Relaxed structures: Ni3Cu7

In Ni3Cu7, every Ni atom was replaced by Al, Rh or Pt. Each began in the structure of Ni3Cu7, and the atoms and the lattice relaxed within its symmetry.

Ni3Cu7 (Cm), relaxed in r2SCAN:
{"group": "Cm", "cell": {"a": 15.388, "b": 2.486, "c": 5.983, "beta": 104.15}, "sites": [["Cu", "2a", 0.0152, 0, 0.7165], ["Cu", "2a", 0.0818, 0.5, 0.0849], ["Cu", "2a", 0.1155, 0.5, 0.5146], ["Cu", "2a", 0.1841, 0, 0.8852], ["Cu", "2a", 0.2182, 0, 0.3142], ["Cu", "2a", 0.2847, 0.5, 0.686], ["Cu", "2a", 0.3835, 0, 0.4817], ["Ni", "2a", 0.3184, 0.5, 0.1144], ["Ni", "2a", 0.4166, 0, 0.923], ["Ni", "2a", 0.4819, 0.5, 0.2796]]}

Al3Cu7 (Cm), relaxed in r2SCAN:
{"group": "Cm", "cell": {"a": 15.018, "b": 2.816, "c": 6.033, "beta": 102.75}, "sites": [["Al", "2a", 0.3014, 0.5, 0.1421], ["Al", "2a", 0.4108, 0, 0.9044], ["Al", "2a", 0.4998, 0.5, 0.2859], ["Cu", "2a", 0.0132, 0, 0.7221], ["Cu", "2a", 0.088, 0.5, 0.0608], ["Cu", "2a", 0.1147, 0.5, 0.5429], ["Cu", "2a", 0.1901, 0, 0.8726], ["Cu", "2a", 0.2041, 0, 0.3329], ["Cu", "2a", 0.288, 0.5, 0.6686], ["Cu", "2a", 0.3898, 0, 0.4678]]}

Rh3Cu7 (Cm), relaxed in r2SCAN:
{"group": "Cm", "cell": {"a": 15.522, "b": 2.633, "c": 6.19, "beta": 103.7}, "sites": [["Cu", "2a", 0.0182, 0, 0.7154], ["Cu", "2a", 0.0895, 0.5, 0.0778], ["Cu", "2a", 0.1174, 0.5, 0.5244], ["Cu", "2a", 0.183, 0, 0.8731], ["Cu", "2a", 0.2123, 0, 0.3254], ["Cu", "2a", 0.2818, 0.5, 0.6748], ["Cu", "2a", 0.3825, 0, 0.4887], ["Rh", "2a", 0.3116, 0.5, 0.1203], ["Rh", "2a", 0.4169, 0, 0.9169], ["Rh", "2a", 0.4868, 0.5, 0.2831]]}

Pt3Cu7 (Cm), relaxed in r2SCAN:
{"group": "Cm", "cell": {"a": 15.65, "b": 2.687, "c": 6.233, "beta": 102.93}, "sites": [["Cu", "2a", 0.1171, 0.5, 0.5172], ["Cu", "2a", 0.2182, 0, 0.3286], ["Cu", "2a", 0.2907, 0.5, 0.6686], ["Cu", "2a", 0.3175, 0.5, 0.1313], ["Cu", "2a", 0.3811, 0, 0.4668], ["Cu", "2a", 0.4092, 0, 0.9265], ["Cu", "2a", 0.4802, 0.5, 0.2818], ["Pt", "2a", 0.0077, 0, 0.7097], ["Pt", "2a", 0.0842, 0.5, 0.0939], ["Pt", "2a", 0.194, 0, 0.8756]]}

Al3Cu7 (Cm), held on the lattice of Ni3Cu7, relaxed in PBEsol:
{"group": "Cm", "cell": {"a": 15.339, "b": 2.479, "c": 5.961, "beta": 104.13}, "sites": [["Al", "2a", 0.3081, 0.5, 0.1191], ["Al", "2a", 0.4177, 0, 0.896], ["Al", "2a", 0.4901, 0.5, 0.2973], ["Cu", "2a", 0.0194, 0, 0.7162], ["Cu", "2a", 0.0829, 0.5, 0.084], ["Cu", "2a", 0.1203, 0.5, 0.5226], ["Cu", "2a", 0.1812, 0, 0.8836], ["Cu", "2a", 0.2143, 0, 0.3216], ["Cu", "2a", 0.2832, 0.5, 0.6855], ["Cu", "2a", 0.3827, 0, 0.4742]]}

Al3Cu7 (Cm), held on the lattice of Ni3Cu7, relaxed in r2SCAN:
{"group": "Cm", "cell": {"a": 15.388, "b": 2.486, "c": 5.983, "beta": 104.15}, "sites": [["Al", "2a", 0.3085, 0.5, 0.1188], ["Al", "2a", 0.4178, 0, 0.8967], ["Al", "2a", 0.4898, 0.5, 0.2969], ["Cu", "2a", 0.0193, 0, 0.716], ["Cu", "2a", 0.0827, 0.5, 0.0841], ["Cu", "2a", 0.1203, 0.5, 0.5221], ["Cu", "2a", 0.1811, 0, 0.8839], ["Cu", "2a", 0.2146, 0, 0.3213], ["Cu", "2a", 0.2832, 0.5, 0.6859], ["Cu", "2a", 0.3827, 0, 0.4744]]}
